Relaxed structures: TaVN2

In TaVN2, a fraction x of the N atoms was replaced by C. Every composition used one cell of 8 atoms with 4 of these sites, and the atoms and the lattice relaxed.

Ta2V2CN3 (Fmm2), relaxed in PBEsol (our DFT code):
{"group": "Fmm2", "cell": {"a": 5.516, "b": 5.734, "c": 9.832}, "sites": [["C", "4a", 0, 0, 0.3258], ["N", "4a", 0, 0, 0.8293], ["N", "8c", 0, 0.2468, 0.0884], ["Ta", "8b", 0.25, 0.25, 0.4175], ["V", "8d", 0.2488, 0, 0.1665]]}

Ta2V2CN3 (Fmm2), relaxed in r2SCAN (our DFT code):
{"group": "Fmm2", "cell": {"a": 5.541, "b": 5.771, "c": 9.888}, "sites": [["C", "4a", 0, 0, 0.3266], ["N", "4a", 0, 0, 0.8304], ["N", "8c", 0, 0.2468, 0.0876], ["Ta", "8b", 0.25, 0.25, 0.4175], ["V", "8d", 0.2481, 0, 0.1664]]}

TaVCN (Cm), relaxed in PBE (VASP):
{"group": "Cm", "cell": {"a": 5.841, "b": 5.573, "c": 5.796, "beta": 120.24}, "sites": [["C", "2a", 0.1638, 0.5, 0.3215], ["C", "2a", 0.177, 0.5, 0.8482], ["N", "2a", 0.1589, 0, 0.3249], ["N", "2a", 0.1661, 0, 0.838], ["Ta", "4b", 0.3326, 0.2503, 0.6651], ["V", "4b", 0.3344, 0.2517, 0.1686]]}

TaVCN (Cm), relaxed in PBEsol (our DFT code):
{"group": "Cm", "cell": {"a": 5.777, "b": 5.521, "c": 5.732, "beta": 120.23}, "sites": [["C", "2a", 0.163, 0.5, 0.3204], ["C", "2a", 0.1774, 0.5, 0.8492], ["N", "2a", 0.1584, 0, 0.3236], ["N", "2a", 0.1669, 0, 0.8396], ["Ta", "4b", 0.3328, 0.2501, 0.6654], ["V", "4b", 0.3343, 0.2511, 0.1683]]}

TaVCN (Cm), relaxed in r2SCAN (our DFT code):
{"group": "Cm", "cell": {"a": 5.816, "b": 5.542, "c": 5.773, "beta": 120.24}, "sites": [["C", "2a", 0.1642, 0.5, 0.3219], ["C", "2a", 0.1771, 0.5, 0.8479], ["N", "2a", 0.1591, 0, 0.3252], ["N", "2a", 0.1655, 0, 0.8372], ["Ta", "4b", 0.3324, 0.2503, 0.6647], ["V", "4b", 0.3347, 0.2521, 0.1692]]}

Ta2V2C3N (Fmm2), relaxed in PBEsol (our DFT code):
{"group": "Fmm2", "cell": {"a": 5.525, "b": 5.831, "c": 9.985}, "sites": [["C", "4a", 0, 0, 0.8415], ["C", "8c", 0, 0.2463, 0.5757], ["N", "4a", 0, 0, 0.3388], ["Ta", "8d", 0.2496, 0, 0.1675], ["V", "8b", 0.25, 0.25, 0.4166]]}

Ta2V2C3N (Fmm2), relaxed in r2SCAN (our DFT code):
{"group": "Fmm2", "cell": {"a": 5.537, "b": 5.88, "c": 10.061}, "sites": [["C", "4a", 0, 0, 0.8406], ["C", "8c", 0, 0.2457, 0.5764], ["N", "4a", 0, 0, 0.3381], ["Ta", "8d", 0.2499, 0, 0.1677], ["V", "8b", 0.25, 0.25, 0.4165]]}

TaVC2 (Pmm2), spin-polarized, relaxed in PBE (VASP):
{"group": "Pmm2", "cell": {"a": 2.795, "b": 2.971, "c": 5.094}, "sites": [["C", "1a", 0, 0, 0.3211], ["C", "1b", 0, 0.5, 0.8454], ["Ta", "1c", 0.5, 0, 0.6661], ["V", "1d", 0.5, 0.5, 0.1675]]}

TaVC2 (Pmm2), spin-polarized, relaxed in PBEsol (our DFT code) (doubtful):
{"group": "Pmm2", "cell": {"a": 2.769, "b": 2.932, "c": 5.033}, "sites": [["C", "1a", 0, 0, 0.3179], ["C", "1b", 0, 0.5, 0.8485], ["Ta", "1c", 0.5, 0, 0.666], ["V", "1d", 0.5, 0.5, 0.1677]]}

TaVC2 (Pmm2), spin-polarized, relaxed in r2SCAN (our DFT code) (doubtful):
{"group": "Pmm2", "cell": {"a": 2.786, "b": 2.969, "c": 5.085}, "sites": [["C", "1c", 0.5, 0, 0.324], ["C", "1d", 0.5, 0.5, 0.8419], ["Ta", "1a", 0, 0, 0.6665], ["V", "1b", 0, 0.5, 0.1676]]}
